Computed properties of ZrTiSe5S (Pm)

ZrTiSe5S was modelled from ZrS3 (P21/m) by replacing 50% of the Zr by Ti in an ordered pattern, then replacing 83.3% of the S by Se in an ordered pattern.

How was it computed?
Structure relaxed by r2SCAN+D3(BJ) in a DFT program. Relaxed separately: the hybrid HSE06+D3(BJ) and rVV10.

Computing times, on virtual CPUs of a shared AMD EPYC server
Method | k-points | One run
r2SCAN+D3(BJ) | 7×10×4 | 2.3 min on 1 CPU
rVV10 | 7×10×4 | 1.9 min on 1 CPU
HSE06+D3(BJ) | 3×4×2 | 1.8 min on 1 CPU
One run is the wall time to compute the 8-atom cell from scratch, at fixed geometry with those k-points, plus any analysis of its bands, orbitals and charges, which differs between methods. Semilocal runs correct the energies, forces and stresses of HSE06+D3(BJ) for a coarse k-mesh, and a single run's time leaves them out.

The formation energy's elemental references include the S8 molecule. HSE06+D3(BJ): In tests on layered crystals, this functional made a layer's own lattice about 1% too small, and put the layers about 3% too close. The HSE06+D3(BJ) k-mesh is coarse, which can put its gap about 0.05 eV off.

Where are the atoms?
data_ZrTiSe5S
_symmetry_space_group_name_H-M 'Pm'
_symmetry_Int_Tables_number 6
_cell_length_a 5.325
_cell_length_b 3.636
_cell_length_c 9.276
_cell_angle_alpha 90
_cell_angle_beta 97.53
_cell_angle_gamma 90
loop_
_atom_site_label
_atom_site_fract_x
_atom_site_fract_y
_atom_site_fract_z
Se1 0.0537 0.5 0.8294
S1 0.9726 0 0.191
Se2 0.6154 0.5 0.8417
Se3 0.374 0 0.1642
Se4 0.7318 0.5 0.4376
Se5 0.2596 0 0.5434
Ti1 0.2085 0.5 0.3374
Zr1 0.7845 0 0.6552

What does the calculation predict?
Band gap (eV): r2SCAN+D3(BJ) gives 0.33, HSE06+D3(BJ) gives 0.30, rVV10 gives 0.00
Formation energy (eV/atom): r2SCAN+D3(BJ) gives −1.132, HSE06+D3(BJ) gives −1.151, rVV10 gives −0.943
Volume per atom (Å³): r2SCAN+D3(BJ) gives 22.26, HSE06+D3(BJ) gives 20.78, rVV10 gives 23.08
Bulk modulus (GPa): rVV10 gives 37

In r2SCAN+D3(BJ) the gap is indirect; the valence edge is mainly Se p; the conduction edge is mainly Se p.

What is known of its stability?
At 0 K, r2SCAN+D3(BJ) finds no imaginary vibration at the zone centre. Its r2SCAN+D3(BJ) energy of mixing from ZrTiS6 and ZrTiSe6 in the Pm structure is +10 meV/atom.